Relaxed structures: Ti2WMoC4

In Ti2WMoC4, every W atom was replaced by V, Ru or Hf. Each began in the structure of Ti2WMoC4, and the atoms and the lattice relaxed within its symmetry.

Ti2WMoC4 (P2/m), relaxed in PBEsol:
{"group": "P2/m", "cell": {"a": 5.26, "b": 3.037, "c": 5.299, "beta": 109.34}, "sites": [["C", "2m", 0.2473, 0, 0.7468], ["C", "2n", 0.2493, 0.5, 0.2528], ["Mo", "1e", 0.5, 0.5, 0], ["Ti", "1f", 0, 0.5, 0.5], ["Ti", "1g", 0.5, 0, 0.5], ["W", "1a", 0, 0, 0]]}

Ti2VMoC4 (P2/m), relaxed in PBEsol:
{"group": "P2/m", "cell": {"a": 5.194, "b": 3.001, "c": 5.235, "beta": 109.27}, "sites": [["C", "2m", 0.2452, 0, 0.7512], ["C", "2n", 0.2432, 0.5, 0.2449], ["Mo", "1e", 0.5, 0.5, 0], ["Ti", "1f", 0, 0.5, 0.5], ["Ti", "1g", 0.5, 0, 0.5], ["V", "1a", 0, 0, 0]]}

Ti2RuMoC4 (P2/m), unstable to distortion according to a learned potential, relaxed in PBEsol:
{"group": "P2/m", "cell": {"a": 5.185, "b": 3.095, "c": 5.218, "beta": 109.94}, "sites": [["C", "2m", 0.2499, 0, 0.7453], ["C", "2n", 0.2489, 0.5, 0.2492], ["Mo", "1e", 0.5, 0.5, 0], ["Ru", "1a", 0, 0, 0], ["Ti", "1f", 0, 0.5, 0.5], ["Ti", "1g", 0.5, 0, 0.5]]}

Ti2HfMoC4 (P2/m), relaxed in PBEsol:
{"group": "P2/m", "cell": {"a": 5.349, "b": 3.092, "c": 5.366, "beta": 109.25}, "sites": [["C", "2m", 0.2547, 0, 0.745], ["C", "2n", 0.2596, 0.5, 0.2599], ["Hf", "1a", 0, 0, 0], ["Mo", "1f", 0, 0.5, 0.5], ["Ti", "1e", 0.5, 0.5, 0], ["Ti", "1g", 0.5, 0, 0.5]]}

Ti2HfMoC4 (P2/m), held on the lattice of Ti2WMoC4, relaxed in r2SCAN:
{"group": "P2/m", "cell": {"a": 5.294, "b": 3.056, "c": 5.336, "beta": 109.33}, "sites": [["C", "2m", 0.2542, 0, 0.7446], ["C", "2n", 0.2595, 0.5, 0.2603], ["Hf", "1a", 0, 0, 0], ["Mo", "1e", 0.5, 0.5, 0], ["Ti", "1f", 0, 0.5, 0.5], ["Ti", "1g", 0.5, 0, 0.5]]}

Ti2HfMoC4 (P2/m), held on the lattice of Ti2WMoC4, relaxed in PBEsol:
{"group": "P2/m", "cell": {"a": 5.26, "b": 3.037, "c": 5.299, "beta": 109.34}, "sites": [["C", "2m", 0.2543, 0, 0.7441], ["C", "2n", 0.2602, 0.5, 0.2609], ["Hf", "1a", 0, 0, 0], ["Mo", "1e", 0.5, 0.5, 0], ["Ti", "1f", 0, 0.5, 0.5], ["Ti", "1g", 0.5, 0, 0.5]]}
